Computed properties of MgHg3Se3Te (Pmm2)

MgHg3Se3Te was built from MgPb3Se3Te (Pmm2; itself made from PbSe by substitution) by replacing Pb by Hg.

Method
VASP relaxed the cell in r2SCAN, with PBE PAW potentials (Mg, Se, Te, Hg), a 450 eV cutoff, Gaussian smearing of 0.1 eV. That geometry also served for the hybrid HSE06 (VASP). A copy was also relaxed with PBEsol (VASP).

Computing times, on virtual CPUs of a shared Intel Xeon server
Method | k-points | One run
r2SCAN (VASP) | 10×7×5 | 4.3 min on 2 CPUs
PBEsol (VASP) | 10×7×5 | 2.4 min on 1 CPU
SCAN (VASP) | 10×7×5 | 3 min on 4 CPUs
HSE06 (VASP) | 10×6×6 | 41 min on 16 CPUs
One run is the wall time to compute the 8-atom cell from scratch, at fixed geometry with those k-points, plus any analysis of its bands, orbitals and charges, which differs between methods. HSE06 (VASP) takes its exact exchange from every second k-point along each axis.

A machine-learned potential finds that this structure, once disturbed, distorts and gains at least 70 meV per atom. Optical values are for the mean permittivity over polarisations, from direct transitions, broadened by 0.1 eV or more, and lack excitons, local fields and phonons. They have a k-mesh of their own (14×10×8), which can leave them a few per cent off. Free electrons have Gaussian fillings of 0.2 eV here, and an assumed damping of 0.1 eV. In tests on known metals, the reflectance of orange or red light was typically 5 points off, but up to 30 in coloured ones such as copper and gold. In tests on known crystals, the index and extinction at 193 nm were typically 0.1 off, and at times 0.6. HSE06 tends to make a metal's bands too wide and its moments too large, so a GGA is often nearer to measurement. The density of states is a broadened average over interpolated bands, and can be 20% or more from the value at the Fermi level itself.

Structure
Orthorhombic, Pmm2 (No. 25), with a = 4.121 Å, b = 5.688 Å, c = 8.345 Å
Mg 1d (1/2, 1/2, 0.777)
Se 1c (1/2, 0, 0.237), 1b (0, 1/2, 0.985), 1c (1/2, 0, 0.755)
Te 1b (0, 1/2, 0.514)
Hg 1a (0, 0, 0.994), 1a (0, 0, 0.494), 1d (1/2, 1/2, 0.244)

Stability
At 0 K, the machine-learned potential MACE-MPA-0 finds it unstable, with imaginary vibration at the zone centre (down to 67i cm⁻¹).

Properties
Formation energy (eV/atom): r2SCAN gives −0.348, PBEsol gives −0.307
Volume per atom (Å³): r2SCAN gives 24.46, PBEsol gives 23.65
Reflectance at 589 nm (%): r2SCAN gives 42.6, PBEsol gives 46.7
Refractive index at 589 nm: r2SCAN gives 3.84, PBEsol gives 4.17
Extinction coefficient at 193 nm: r2SCAN gives 1.72, PBEsol gives 1.58
Density of states at E_F (states/eV per atom): r2SCAN gives 0.36, HSE06 gives 0.24, PBEsol gives 0.41

It has no band gap in r2SCAN. It has none in HSE06 either.